Relaxed structures: SrTiN2

Hydrostatic pressure was applied to SrTiN2. The atoms and the lattice relaxed at each pressure.

SrTiN2 (P4/nmm), relaxed in PBEsol (VASP):
{"group": "P4/nmm", "origin": 2, "cell": {"a": 3.858, "c": 7.653}, "sites": [["N", "2b", 0.25, 0.75, 0.5], ["N", "2c", 0.25, 0.25, 0.8244], ["Sr", "2c", 0.25, 0.25, 0.1621], ["Ti", "2c", 0.25, 0.25, 0.5859]]}

SrTiN2 (P4/nmm), at 5 GPa, relaxed in PBEsol (VASP):
{"group": "P4/nmm", "origin": 2, "cell": {"a": 3.821, "c": 7.529}, "sites": [["N", "2b", 0.25, 0.75, 0.5], ["N", "2c", 0.25, 0.25, 0.8275], ["Sr", "2c", 0.25, 0.25, 0.1627], ["Ti", "2c", 0.25, 0.25, 0.5865]]}

SrTiN2 (P4/nmm), at 10 GPa, relaxed in PBEsol (VASP):
{"group": "P4/nmm", "origin": 2, "cell": {"a": 3.788, "c": 7.425}, "sites": [["N", "2b", 0.25, 0.75, 0.5], ["N", "2c", 0.25, 0.25, 0.8301], ["Sr", "2c", 0.25, 0.25, 0.1636], ["Ti", "2c", 0.25, 0.25, 0.587]]}

SrTiN2 (P4/nmm), at 15 GPa, relaxed in PBEsol (VASP):
{"group": "P4/nmm", "origin": 2, "cell": {"a": 3.759, "c": 7.335}, "sites": [["N", "2b", 0.25, 0.75, 0.5], ["N", "2c", 0.25, 0.25, 0.8323], ["Sr", "2c", 0.25, 0.25, 0.1646], ["Ti", "2c", 0.25, 0.25, 0.5875]]}

SrTiN2 (P4/nmm), at 20 GPa, relaxed in PBEsol (VASP):
{"group": "P4/nmm", "origin": 2, "cell": {"a": 3.732, "c": 7.256}, "sites": [["N", "2b", 0.25, 0.75, 0.5], ["N", "2c", 0.25, 0.25, 0.8342], ["Sr", "2c", 0.25, 0.25, 0.1656], ["Ti", "2c", 0.25, 0.25, 0.588]]}
